Li4Ga4S3Se5 (P3m1)

This crystal was derived from In4Ga4S3Se5 (P3m1; itself made from InSe by substitution) by replacing In by Li.

PBE+D3(BJ): plane-wave DFT (GPAW), gave the structure

Computing times, on virtual CPUs of a shared server
Method | k-points | One run
PBE+D3(BJ) (GPAW) | 9×9×1 | 1.8 min on 4 CPUs
One run is the wall time to compute the 16-atom cell from scratch, at fixed geometry with those k-points, plus any analysis of its bands, orbitals and charges, which differs between methods.

An atom moved by 1.7 Å as the cell relaxed, so its bonds may not be those that it was built with. A machine-learned potential finds that this structure, once disturbed, distorts and gains at least 159 meV per atom. The density of states is a broadened average over interpolated bands, and can be 20% or more from the value at the Fermi level itself. The formation energy's elemental references include the S8 molecule.

Method | Formation energy (eV/atom) | Volume per atom (Å³) | Density of states within 0.4 eV of E_F (states/eV per atom)
PBE+D3(BJ) | −0.607 | 20.50 | 0.32

It has no band gap in PBE+D3(BJ).

The crystal is trigonal (P3m1). Its primitive cell in POSCAR format:
Li4Ga4S3Se5
1.0
3.7777 0 0
-1.8889 3.2716 0
0 0 26.5386
S Ga Se Li
3 4 5 4
Direct
0.3333 0.6667 0.2806
0.6667 0.3333 0.1521
0.3333 0.6667 0.4496
0.6667 0.3333 0.4122
0.6667 0.3333 0.3192
0.3333 0.6667 0.6546
0.6667 0.3333 0.8544
0.6667 0.3333 0.0645
0.3333 0.6667 0.8027
0.6667 0.3333 0.5836
0.6667 0.3333 0.7064
0.3333 0.6667 0.9251
0.3333 0.6667 0.1891
0.3333 0.6667 0.0975
0.6667 0.3333 0.9654
0.3333 0.6667 0.543